Relaxed structures: CoNiB2

Films of CoNiB2 with (001) faces were cut to different thicknesses. Each has the bulk's composition, and bare surfaces. Indices refer to the conventional cell of the ordered crystal (P21/m). The in-plane lattice was held at the bulk's, and all atoms relaxed.

The (001) surface of CoNiB2 (P21/m), 5.3 Å film, relaxed in PBEsol (VASP):
8
Lattice="3.8823 0 0 0 2.9802 0 0 0 17.5959" pbc="T T F"
Ni 3 2.235 6.742
B 1.061 2.235 7.339
B 0.094 0.745 7.553
Co 1.969 0.745 8.374
Co 0.153 2.235 9.222
B 2.027 2.235 10.042
B 1.061 0.745 10.257
Ni 3.005 0.745 10.854

The (001) surface of CoNiB2 (P21/m), 10.7 Å film, relaxed in PBEsol (VASP):
16
Lattice="3.8823 0 0 0 2.9802 0 0 0 22.9249" pbc="T T F"
Ni 2.998 2.235 6.735
B 1.061 2.235 7.338
B 0.112 0.745 7.543
Co 1.997 0.745 8.406
Co 0.142 2.235 9.23
B 2.098 2.235 9.902
B 1.119 0.745 10.279
Ni 3.085 0.745 11.1
Ni 1.159 2.235 11.825
B 3.125 2.235 12.646
B 2.146 0.745 13.023
Co 0.219 0.745 13.695
Co 2.247 2.235 14.519
B 0.25 2.235 15.382
B 3.183 0.745 15.587
Ni 1.246 0.745 16.19

The (001) surface of CoNiB2 (P21/m), 16.0 Å film, relaxed in PBEsol (VASP):
24
Lattice="3.8823 0 0 0 2.9802 0 0 0 28.2539" pbc="T T F"
Ni 2.993 2.235 6.731
B 1.056 2.235 7.337
B 0.107 0.745 7.54
Co 1.993 0.745 8.405
Co 0.14 2.235 9.232
B 2.096 2.235 9.9
B 1.118 0.745 10.278
Ni 3.085 0.745 11.099
Ni 1.154 2.235 11.824
B 3.123 2.235 12.646
B 2.166 0.745 13.022
Co 0.258 0.745 13.73
Co 2.225 2.235 14.524
B 0.317 2.235 15.231
B 3.242 0.745 15.608
Ni 1.33 0.745 16.43
Ni 3.28 2.235 17.155
B 1.365 2.235 17.975
B 0.387 0.745 18.354
Co 2.343 0.745 19.022
Co 0.491 2.235 19.849
B 2.377 2.235 20.714
B 1.427 0.745 20.917
Ni 3.373 0.745 21.523
